Computed properties of NaLiTeO4 (I-4)

NaLiTeO4 was built from NaLiSeO4 (I-4) by replacing Se by Te.

How was it computed?
The geometry is from HSE06 (our DFT code, 420 eV cutoff) under symmetry constraints. Single-point runs followed with RPA@r2SCAN (VASP). Values from r2SCAN (our DFT code) follow a separate relaxation.

Computing times, on virtual CPUs of a shared AMD EPYC server
Method | k-points | One run
HSE06 (our DFT code) | 6×6×6 | 55 s on 2 CPUs
r2SCAN (our DFT code) | 6×6×6 | 40 s on 1 CPU
SCAN (GPAW) | 6×6×6 | not given
TASK (VASP) | 6×6×6 | not given
SCAN0 (VASP) | 3×3×3 | not given
RPA@r2SCAN (VASP) | n/a | not given
HSE06+BSE (VASP) | 7×7×7 | not given
One run is the wall time to compute the 7-atom cell from scratch, at fixed geometry with those k-points, plus any analysis of its bands, orbitals and charges, which differs between methods. Semilocal runs correct the energies, forces and stresses of SCAN0 (VASP) for a coarse k-mesh, and a single run's time leaves them out. The time of a method with +BSE in its name includes its semilocal bands and screening, but not the run whose gap it borrows. The RPA's time for a cell covers about twenty starts of its program, on the primitive cell and several k-meshes, which count as one run.

Spin-orbit coupling is left out of the properties listed below, though the crystal holds Te. The RPA's numerical error is about 5 meV per atom in a crystal with a clear gap and 15 in one without, or at times three times that, so it doesn't resolve smaller differences.

Where are the atoms?
{"space_group": "I-4 (No. 82)", "abc_angstrom": [5.342, 5.342, 8.114], "angles": [90, 90, 90], "sites": [["Li", "2b", 0, 0, 0.5], ["O", "8g", 0.3318, 0.2206, 0.1217], ["Na", "2a", 0, 0, 0], ["Te", "2d", 0.5, 0, 0.25]]}

Na has 4 O at 2.35 Å; Li has 4 O at 2.00 Å; Te has 4 O at 1.81 Å.

What does the calculation predict?
Band gap (eV): HSE06 gives 4.82, r2SCAN gives 3.50
Formation energy (eV/atom): HSE06 gives −1.371, r2SCAN gives −1.471, RPA@r2SCAN gives −1.544
Volume per atom (Å³): HSE06 gives 16.54, r2SCAN gives 16.13
Harmonic-mean electron mass (m_e): r2SCAN gives 0.649

In HSE06 the gap is indirect. TASK in the program VASP disagrees on the harmonic-mean electron mass, giving 0.997 m_e. Excitons were added by the Bethe-Salpeter equation (HSE06+BSE, in VASP), on PBEsol bands moved rigidly to the gap of HSE06. In tests, such excitons' binding energies lay up to 35% above those of published calculations. The ions are held still. In a polar crystal their screening weakens the real binding, at times severalfold if it is well under 1 eV. HSE06's gap is often 1 to 3 eV too narrow in a wide-gap crystal, and about 1 eV in a thin film, which puts the excitons too low by as much, and an index up to 15% too high. In HSE06+BSE, the lowest direct exciton's binding energy is 2.67 eV and the lowest bright exciton's energy is 3.37 eV. The binding energy counts from the smallest direct gap, and that exciton is dark or weak. The cohesive energies that follow leave out zero-point motion and spin-orbit coupling. Auxiliary-field quantum Monte Carlo (AFQMC, in our DFT code with VASP) gives a cohesive energy of 3.80 ± 0.07 eV/atom at the HSE06 geometry, while PBEsol gives 4.13, r2SCAN gives 3.80, Hartree-Fock gives 1.88 and the RPA on Hartree-Fock's orbitals gives 3.36.

What is known of its stability?
At 0 K, HSE06 finds no imaginary vibration at the zone centre.